In3Ga2N3As2 (Imm2)

This crystal was modelled from In3Ga2P3As2 (Imm2; itself made from InP by substitution) by replacing P by N.

Structure relaxed by PBE in the program VASP. Relaxed separately: the machine-learned potential PET-OMat-S.

Computing times, on virtual CPUs of a shared server
Method | k-points | One run
PBE (VASP) | 8×8×8 | 3.1 min on 4 CPUs
PET-OMat-S | n/a | under 1 s on 1 CPU
One run is the wall time to compute the 10-atom cell from scratch, at fixed geometry with those k-points, plus any analysis of its bands, orbitals and charges, which differs between methods.

A machine-learned potential finds that this structure, once disturbed, distorts and gains at least 17 meV per atom. The density of states is a broadened average over interpolated bands, and can be 20% or more from the value at the Fermi level itself.

Method | Formation energy (eV/atom) | Volume per atom (Å³) | Bulk modulus (GPa) | Density of states at E_F (states/eV per atom)
PBE | 0.037 | 18.62 | n/a | 0.13
PET-OMat-S | −0.003 | 18.61 | 88 | n/a

It has no band gap in PBE.

At 0 K, PET-OMat-S finds a vibration that is very soft or unstable. In PBE it is unstable against its elements.

data_In3Ga2N3As2
_symmetry_space_group_name_H-M 'Imm2'
_symmetry_Int_Tables_number 44
_cell_length_a 3.653
_cell_length_b 3.809
_cell_length_c 26.768
_cell_angle_alpha 90
_cell_angle_beta 90
_cell_angle_gamma 90
loop_
_atom_site_label
_atom_site_fract_x
_atom_site_fract_y
_atom_site_fract_z
N1 0 0.5 0.3281
N2 0.5 0 0.238
N3 0 0.5 0.1699
Ga1 0 0 0.2035
Ga2 0 0 0.6324
As1 0.5 0 0.0758
As2 0.5 0 0.4424
In1 0 0 0.007
In2 0 0 0.3712
In3 0 0 0.7817